LaNi2In4 (Pnma)

The starting structure is that of LaAu2In4 (Pnma), with Au replaced by Ni.

Method
VASP relaxed the atoms and the lattice in PBE, with PBE PAW potentials (Ni_pv, In_d, La), a 520 eV cutoff, Gaussian smearing of 0.1 eV and 2×6×4 k-points along the computed cell's own vectors. The spins are collinear and spin–orbit coupling is left out, so no moment has an orbital part. An atom's moment is the part within a sphere round it, so the atoms' moments needn't add up to the cell's.

Computing times, on virtual CPUs of a shared Intel Xeon server
Method | k-points | Work | Runs | Total CPU time
PBE (VASP) | 2×6×4 | 1 cell of 28 atoms, relaxed | 4 | 24 h
A total includes any relaxation, mostly from another method's geometry, and further runs for band edges, spin states, other properties or references, whose cells and meshes can differ.

The PBE formation energy is against the pure elements, each relaxed by the same method, and has no fitted corrections. In a test on known compounds, such values lay typically 0.05 eV per atom from measured enthalpies, and over 0.18 in one case of ten. It doesn't show whether the crystal is stable against other compounds.

Structure
The crystal is orthorhombic (Pnma). Its 28-atom cell in fractional coordinates:
a, b, c = 18.361, 4.537, 7.077 Å; α, β, γ = 90°, 90°, 90°
Ni 0.5401 0.25 0.7564
Ni 0.4599 0.75 0.2436
Ni 0.9599 0.75 0.2564
Ni 0.0401 0.25 0.7436
Ni 0.7816 0.25 0.9658
Ni 0.2184 0.75 0.0342
Ni 0.7184 0.75 0.4658
Ni 0.2816 0.25 0.5342
In 0.6965 0.25 0.2664
In 0.3035 0.75 0.7336
In 0.8035 0.75 0.7664
In 0.1965 0.25 0.2336
In 0.6844 0.25 0.674
In 0.3156 0.75 0.326
In 0.8156 0.75 0.174
In 0.1844 0.25 0.826
In 0.532 0.25 0.1621
In 0.468 0.75 0.8379
In 0.968 0.75 0.6621
In 0.032 0.25 0.3379
In 0.4269 0.25 0.5088
In 0.5731 0.75 0.4912
In 0.0731 0.75 0.0088
In 0.9269 0.25 0.9912
La 0.6389 0.75 0.9782
La 0.3611 0.25 0.0218
La 0.8611 0.25 0.4782
La 0.1389 0.75 0.5218

Spin moments in μB, in the same order of atoms:
PBE: 0.00 0.00 0.00 0.00 0.00 0.00 0.00 0.00 0.00 0.00 0.00 0.00 0.00 0.00 0.00 0.00 0.00 0.00 0.00 0.00 0.00 0.00 0.00 0.00 0.00 0.00 0.00 0.00

Results
Net spin moment of the 28-atom cell: PBE gives 0.00 μB
Formation energy: PBE gives −0.331 eV/atom
Volume: PBE gives 21.05 Å³ per atom

In PBE the state given has no atom with a moment of 0.1 μB or more, and no gap or one of under 0.1 eV. Its spins started with sizes of 1.5 μB on Ni. The crystal was first relaxed from a start with parallel spins, and two other patterns of signs were then tried at that geometry. Both ended with much the same moments as the first. An order that wasn't tried may lie lower. The relaxation kept the symmetry of the atoms and their starting spins. Any distortions of under 0.02 Å were then averaged out.